Computed properties of Y3PdGa2 (P4/mmm)

This crystal was derived from Y3PdZn2 (P4/mmm) by replacing Zn by Ga.

Method
Structure relaxed by r2SCAN in our DFT code. Relaxed separately: the hybrid HSE06 (our DFT code), PBEsol (our DFT code) and the machine-learned potential PET-OMat-S.

Computing times, on virtual CPUs of a shared AMD EPYC server
Method | k-points | One run
r2SCAN (our DFT code) | 11×11×4 | 50 s on 1 CPU
PBEsol (our DFT code) | 11×11×4 | 40 s on 1 CPU
TPSS (VASP) | 11×11×4 | not given
mBEEF (VASP) | 11×11×4 | not given
HSE06 (our DFT code) | 9×9×3 | 32 s on 4 CPUs
PET-OMat-S | n/a | under 1 s on 1 CPU
PBEsol+DMFT (w2dynamics) | 10×10×4 | not given
One run is the wall time to compute the 6-atom cell from scratch, at fixed geometry with those k-points, plus any analysis of its bands, orbitals and charges, which differs between methods. DMFT's k-points and times are for primitive cells, which can have fewer atoms, and one run covers its bands and all the iterations of its loop.

HSE06 tends to make a metal's bands too wide and its moments too large, so a GGA is often nearer to measurement. The density of states is a broadened average over interpolated bands, and can be 20% or more from the value at the Fermi level itself.

Properties
Formation energy (eV/atom): r2SCAN gives −0.752, HSE06 gives −0.792, PBEsol gives −0.715, PET-OMat-S gives −0.695
Volume per atom (Å³): r2SCAN gives 22.33, HSE06 gives 22.44, PBEsol gives 21.57, PET-OMat-S gives 22.56
Bulk modulus (GPa): HSE06 gives 75, PBEsol gives 79, PET-OMat-S gives 69
Density of states at E_F (states/eV per atom): r2SCAN gives 0.43, HSE06 gives 0.35, PBEsol gives 0.47
Shear modulus (GPa): PBEsol gives 35, PET-OMat-S gives 27
Debye temperature from elasticity (K): PBEsol gives 277, PET-OMat-S gives 244
Highest phonon at Γ (cm⁻¹): r2SCAN gives 181, HSE06 gives 177, PBEsol gives 182, PET-OMat-S gives 165

It has no band gap in r2SCAN, and the states at the Fermi level are mainly Y d and Ga p. It has none in HSE06 either. Dynamical mean-field theory (PBEsol+DMFT in w2dynamics; U = 5.1 eV and J = 0.7 eV on Pd d) describes the paramagnet at 600 K. Such results depend on U and J. The paramagnet is a Fermi liquid. It has a mass enhancement of 1.0 and no large unscreened d moment.

Stability
At 0 K, r2SCAN finds no imaginary vibration at the zone centre.

Structure
The crystal is tetragonal, P4/mmm (No. 123), with a = 3.546 Å, c = 10.652 Å. Its sites are Ga 2h (1/2, 1/2, 0.1695); Y 1a (0, 0, 0), 2g (0, 0, 0.3389); Pd 1d (1/2, 1/2, 1/2).